Relaxed structures: TiSiO4

Biaxial strain was applied to TiSiO4 in the (001) plane. Positive strain is tensile. The atoms and the rest of the lattice relaxed, so that the only stress is the imposed one.

TiSiO4 (I-4), relaxed in LDA (VASP):
{"group": "I-4", "cell": {"a": 5.56, "c": 7.864}, "sites": [["O", "8g", 0.0031, 0.7623, 0.1188], ["Si", "2a", 0, 0, 0], ["Ti", "2c", 0, 0.5, 0.25]]}

TiSiO4 (I-4), relaxed in MS-B86bl (VASP):
{"group": "I-4", "cell": {"a": 5.612, "c": 7.937}, "sites": [["O", "8g", 0.0009, 0.763, 0.8815], ["Si", "2a", 0, 0, 0], ["Ti", "2d", 0, 0.5, 0.75]]}

TiSiO4 (I-4), -1.5% biaxial strain in the (001) plane, relaxed in PBEsol (Quantum ESPRESSO) (doubtful):
{"group": "I-4", "cell": {"a": 5.495, "c": 8.067}, "sites": [["O", "8g", 0.0075, 0.762, 0.1182], ["Si", "2a", 0, 0, 0], ["Ti", "2c", 0, 0.5, 0.25]]}

TiSiO4 (I-4), -1.5% biaxial strain in the (001) plane, relaxed in LDA (VASP) (doubtful: the cell's symmetry or starting geometry may have kept it from a lower structure):
{"group": "I-4", "cell": {"a": 5.477, "c": 8.02}, "sites": [["O", "8g", 0.0116, 0.7616, 0.1182], ["Si", "2a", 0, 0, 0], ["Ti", "2c", 0, 0.5, 0.25]]}

TiSiO4 (I-4), -1.5% biaxial strain in the (001) plane, relaxed in r2SCAN (GPAW):
{"group": "I-4", "cell": {"a": 5.511, "c": 7.872}, "sites": [["O", "8g", 0.0499, 0.7635, 0.1188], ["Si", "2a", 0, 0, 0], ["Ti", "2c", 0, 0.5, 0.25]]}

TiSiO4 (I-4), -1.5% biaxial strain in the (001) plane, relaxed in MS-B86bl (VASP):
{"group": "I-4", "cell": {"a": 5.528, "c": 7.996}, "sites": [["O", "8g", 0.0373, 0.763, 0.1183], ["Si", "2a", 0, 0, 0], ["Ti", "2c", 0, 0.5, 0.25]]}

TiSiO4 (I-4), +1.5% biaxial strain in the (001) plane, relaxed in PBEsol (Quantum ESPRESSO) (doubtful):
{"group": "I-4m2", "cell": {"a": 5.662, "c": 7.71}, "sites": [["O", "8i", 0, 0.2368, 0.1194], ["Si", "2a", 0, 0, 0], ["Ti", "2c", 0, 0.5, 0.25]]}

TiSiO4 (I-4), +1.5% biaxial strain in the (001) plane, relaxed in LDA (VASP):
{"group": "I-4m2", "cell": {"a": 5.644, "c": 7.683}, "sites": [["O", "8i", 0, 0.237, 0.1195], ["Si", "2a", 0, 0, 0], ["Ti", "2c", 0, 0.5, 0.25]]}

TiSiO4 (I-4), +1.5% biaxial strain in the (001) plane, relaxed in r2SCAN (GPAW):
{"group": "I-4m2", "cell": {"a": 5.679, "c": 7.734}, "sites": [["O", "8i", 0, 0.2365, 0.1194], ["Si", "2a", 0, 0, 0], ["Ti", "2c", 0, 0.5, 0.25]]}

TiSiO4 (I-4), +1.5% biaxial strain in the (001) plane, relaxed in MS-B86bl (VASP):
{"group": "I-4m2", "cell": {"a": 5.696, "c": 7.759}, "sites": [["O", "8i", 0, 0.2362, 0.1193], ["Si", "2a", 0, 0, 0], ["Ti", "2c", 0, 0.5, 0.25]]}

TiSiO4 (I-4), +3% biaxial strain in the (001) plane, relaxed in PBEsol (Quantum ESPRESSO) (doubtful):
{"group": "I-4", "cell": {"a": 5.746, "c": 7.525}, "sites": [["O", "8g", 0.0004, 0.7639, 0.1202], ["Si", "2a", 0, 0, 0], ["Ti", "2c", 0, 0.5, 0.25]]}

TiSiO4 (I-4), +3% biaxial strain in the (001) plane, relaxed in LDA (VASP):
{"group": "I-4m2", "cell": {"a": 5.727, "c": 7.497}, "sites": [["O", "8i", 0, 0.2364, 0.1202], ["Si", "2a", 0, 0, 0], ["Ti", "2c", 0, 0.5, 0.25]]}

TiSiO4 (I-4), +3% biaxial strain in the (001) plane, relaxed in r2SCAN (GPAW):
{"group": "I-4", "cell": {"a": 5.763, "c": 7.549}, "sites": [["O", "8g", 0.0002, 0.7642, 0.1202], ["Si", "2a", 0, 0, 0], ["Ti", "2c", 0, 0.5, 0.25]]}

TiSiO4 (I-4), +3% biaxial strain in the (001) plane, relaxed in MS-B86bl (VASP):
{"group": "I-4", "cell": {"a": 5.781, "c": 7.579}, "sites": [["O", "8g", 0.0002, 0.7645, 0.1201], ["Si", "2a", 0, 0, 0], ["Ti", "2c", 0, 0.5, 0.25]]}

TiSiO4 (I-4), +3% biaxial strain in the (001) plane, other dimensions held, relaxed in PBEsol (Quantum ESPRESSO) (doubtful):
{"group": "I-4m2", "cell": {"a": 5.746, "c": 7.889}, "sites": [["O", "8i", 0, 0.2367, 0.1191], ["Si", "2a", 0, 0, 0], ["Ti", "2c", 0, 0.5, 0.25]]}

TiSiO4 (I-4), +3% biaxial strain in the (001) plane, other dimensions held, relaxed in LDA (VASP):
{"group": "I-4m2", "cell": {"a": 5.727, "c": 7.864}, "sites": [["O", "8i", 0, 0.237, 0.1192], ["Si", "2a", 0, 0, 0], ["Ti", "2c", 0, 0.5, 0.25]]}

TiSiO4 (I-4), +3% biaxial strain in the (001) plane, other dimensions held, relaxed in r2SCAN (GPAW):
{"group": "I-4m2", "cell": {"a": 5.763, "c": 7.913}, "sites": [["O", "8i", 0, 0.2364, 0.1189], ["Si", "2a", 0, 0, 0], ["Ti", "2c", 0, 0.5, 0.25]]}

TiSiO4 (I-4), +3% biaxial strain in the (001) plane, other dimensions held, relaxed in MS-B86bl (VASP):
{"group": "I-4m2", "cell": {"a": 5.781, "c": 7.937}, "sites": [["O", "8i", 0, 0.2361, 0.1188], ["Si", "2a", 0, 0, 0], ["Ti", "2c", 0, 0.5, 0.25]]}
